Tetragonal Mg3Ga2O5Cl2 from first principles

Mg3Ga2O5Cl2 was derived from Ca3Ga2O5Cl2 (I4/mmm; itself made from Sr3Fe2O5Cl2 by substitution) by replacing Ca by Mg.

Method
Structure relaxed by PBE+D3(BJ) in the program VASP. Also run on that structure: r2SCAN+D3(BJ) (VASP).

Computing times, on virtual CPUs of a shared server
Method | k-points | One run
PBE+D3(BJ) (VASP) | 8×8×8 | 3.3 min on 2 CPUs
r2SCAN+D3(BJ) (VASP) | 8×8×8 | 4.3 min on 4 CPUs
One run is the wall time to compute the 12-atom cell from scratch, at fixed geometry with those k-points, plus any analysis of its bands, orbitals and charges, which differs between methods.

A machine-learned potential finds that this structure, once disturbed, distorts and gains at least 213 meV per atom.

Structure
The crystal is tetragonal (I4/mmm). Its primitive cell in fractional coordinates:
a, b, c = 3.719, 3.719, 11.88 Å; α, β, γ = 99.01°, 80.99°, 90°
O 0.4046 0.0954 0.1907
O 0.9046 0.5954 0.1907
O 0.5954 0.9046 0.8093
O 0 0 0
O 0.0954 0.4046 0.8093
Cl 0.2005 0.7995 0.5989
Cl 0.7995 0.2005 0.4011
Mg 0.6449 0.3551 0.7103
Mg 0.3551 0.6449 0.2897
Mg 0.5 0.5 0
Ga 0.9176 0.0824 0.1649
Ga 0.0824 0.9176 0.8351

Ga has 1 Cl at 2.74 and 5 O at 1.88 to 1.91 Å.

Properties
Property | Method and value
Band gap (eV) | PBE+D3(BJ) gives 1.69, r2SCAN+D3(BJ) gives 2.37
Formation energy (eV/atom) | PBE+D3(BJ) gives −1.863
Volume per atom (Å³) | PBE+D3(BJ) gives 13.36
Harmonic-mean electron mass (m_e) | PBE+D3(BJ) gives 0.418, r2SCAN+D3(BJ) gives 0.473
Harmonic-mean hole mass (m_e) | PBE+D3(BJ) gives 1.32, r2SCAN+D3(BJ) gives 1.34

In PBE+D3(BJ) the gap is indirect; the valence edge is mainly O p.